Crystal record: ZnAgSb (F-43m)

This crystal was derived from MgAgSb (F-43m) by replacing Mg by Zn.

The geometry is from PBEsol (VASP, 450 eV cutoff) under symmetry constraints. Values from the machine-learned potential PET-OMAD-S and LDA (ABINIT) follow a separate relaxation.

Computing times, on virtual CPUs of a shared Intel Xeon server
Method | k-points | One run
PBEsol (VASP) | 10×10×10 | not given
LDA (ABINIT) | 10×10×10 | 78 s on 16 CPUs
revTPSS (VASP) | 10×10×10 | not given
PET-OMAD-S | n/a | under 1 s on 1 CPU
One run is the wall time to compute the 3-atom cell from scratch, at fixed geometry with those k-points, plus any analysis of its bands, orbitals and charges, which differs between methods.

A machine-learned potential finds that this structure, once disturbed, distorts and gains at least 6 meV per atom. PBEsol: This metal's shear constants change too much with the k-mesh or smearing to give. The Fermi velocity is from interpolated bands, which at times puts it 10 to 20% too low. The density of states is a broadened average over interpolated bands, and can be 20% or more from the value at the Fermi level itself.

The crystal is cubic (F-43m). Its primitive cell in extended XYZ format, in Å:
3
Lattice="0 3.1739 3.1739 3.1739 0 3.1739 3.1739 3.1739 0" pbc="T T T"
Zn 3.174 3.174 3.174
Ag 4.761 4.761 4.761
Sb 0 0 0

Formation energy (eV/atom): PBEsol gives 0.078, PET-OMAD-S gives 0.086, LDA gives 0.091
Volume per atom (Å³): PBEsol gives 21.31, PET-OMAD-S gives 21.27, LDA gives 20.64
Bulk modulus (GPa): PBEsol gives 77
Density of states at E_F (states/eV per atom): PBEsol gives 0.31, LDA gives 0.30
Highest phonon at Γ (cm⁻¹): PBEsol gives 149, PET-OMAD-S gives 145
Mean Fermi velocity (10⁵ m/s): PBEsol gives 10.0, LDA gives 10.2

It has no band gap in PBEsol.

At 0 K, PBEsol finds no imaginary vibration at the zone centre, though PET-OMAD-S finds almost no stiffness against one strain. In PBEsol it is unstable against its elements.